Crystal record: In4PSb3 (Pmm2)

The starting structure is that of InSb (F-43m), with 1/4 of the Sb replaced by P in one ordered arrangement.

How was it computed?
PBEsol: plane-wave DFT (VASP), gave the structure
PET-MAD-S 1.6: machine-learned potential, relaxed for itself

Computing times, on virtual CPUs of a shared server
Method | k-points | One run
PBEsol (VASP) | 9×5×7 | 5 min on 2 CPUs
r2SCAN+rVV10 (VASP) | 9×5×7 | 7.5 min on 8 CPUs
PET-MAD-S 1.6 | n/a | under 1 s on 1 CPU
One run is the wall time to compute the 8-atom cell from scratch, at fixed geometry with those k-points, plus any analysis of its bands, orbitals and charges, which differs between methods.

The formation energy's elemental references include orthorhombic P.

Where are the atoms?
data_In4PSb3
_symmetry_space_group_name_H-M 'Pmm2'
_symmetry_Int_Tables_number 25
_cell_length_a 4.493
_cell_length_b 9.004
_cell_length_c 6.349
_cell_angle_alpha 90
_cell_angle_beta 90
_cell_angle_gamma 90
loop_
_atom_site_label
_atom_site_fract_x
_atom_site_fract_y
_atom_site_fract_z
P1 0.5 0 0.7509
In1 0 0 0.9649
In2 0.5 0.231 0.5128
In3 0 0.5 0.0118
Sb1 0 0.239 0.2495
Sb2 0.5 0.5 0.7479

What does the calculation predict?
Property | Method and value
Formation energy (eV/atom) | PBEsol gives −0.084, PET-MAD-S 1.6 gives −0.243
Volume per atom (Å³) | PBEsol gives 32.10, PET-MAD-S 1.6 gives 32.39
Bulk modulus (GPa) | PET-MAD-S 1.6 gives 47

It has no band gap in PBEsol.

What is known of its stability?
At 0 K, PET-MAD-S 1.6 finds no imaginary vibration in a supercell of 64 atoms.